Crystal record: Ti2FeCoSb2 (I-42d)

The starting structure is a calculated one from the Open Quantum Materials Database.

PBEsol: plane-wave DFT (our DFT code), gave the structure
PET-OMat-S: machine-learned potential, relaxed for itself
r2SCAN: meta-GGA DFT (VASP), at the PBEsol geometry

Computing times, on virtual CPUs of a shared AMD EPYC server
Method | k-points | One run
PBEsol (our DFT code) | 7×7×7 | 2.4 min on 4 CPUs
r2SCAN (VASP) | 7×7×7 | not given
PET-OMat-S | n/a | under 1 s on 1 CPU
PBEsol+DMFT (w2dynamics) | 6×6×6 | not given
One run is the wall time to compute the 12-atom cell from scratch, at fixed geometry with those k-points, plus any analysis of its bands, orbitals and charges, which differs between methods. DMFT's k-points and times are for primitive cells, which can have fewer atoms, and one run covers its bands and all the iterations of its loop.

Bulk Ti2FeCoSb2 was computed with parallel spins. At its relaxed geometry under PBEsol, the lower of two antiparallel starts ends within 15 meV per magnetic atom, so the true order is left open.

Formation energy (eV/atom): PBEsol gives −0.561, PET-OMat-S gives −0.538
Spin moment per atom (μB): PBEsol gives 0.15, r2SCAN gives 0.17
Volume per atom (Å³): PBEsol gives 16.63, PET-OMat-S gives 17.27
Bulk modulus (GPa): PET-OMat-S gives 125

It has no band gap in PBEsol, and the states at the Fermi level are mainly Ti d and Fe d. The hybrid HSE06 in our DFT code has no result, as its electronic state failed the program's own checks. The hybrid HSE12s in our DFT code has no result, as its electronic state failed the program's own checks. Dynamical mean-field theory (PBEsol+DMFT in w2dynamics; U = 6.6 eV and J = 0.82 eV on Fe d; U = 3.7 eV and J = 0.57 eV on Ti d; a static U of 2 eV on Sb p) describes the paramagnet at 600 K. Such results depend on U and J, and some true Mott insulators stay metals. The paramagnet is a metal whose quasiparticles are damped, so its mass enhancement is rough. It has a mass enhancement of 1.6 and unscreened d moments of up to 0.8 μB.

At 0 K, PET-OMat-S finds no imaginary vibration at the zone centre.

The crystal is tetragonal (I-42d). Its primitive cell in extended XYZ format, in Å:
12
Lattice="-2.9209 -2.9209 5.8471 2.9209 2.9209 5.8471 -2.9209 2.9209 -5.8471" pbc="T T T"
Ti -1.46 4.377 -1.462
Ti -1.464 1.46 1.462
Ti -1.46 -1.457 4.385
Ti -1.457 1.46 7.309
Fe 0 2.921 2.924
Fe 0 0 0
Co -2.921 0 2.924
Co 0 0 5.847
Sb -1.46 1.453 -1.462
Sb -1.468 -1.46 7.309
Sb -1.46 1.468 4.385
Sb -1.453 4.381 1.462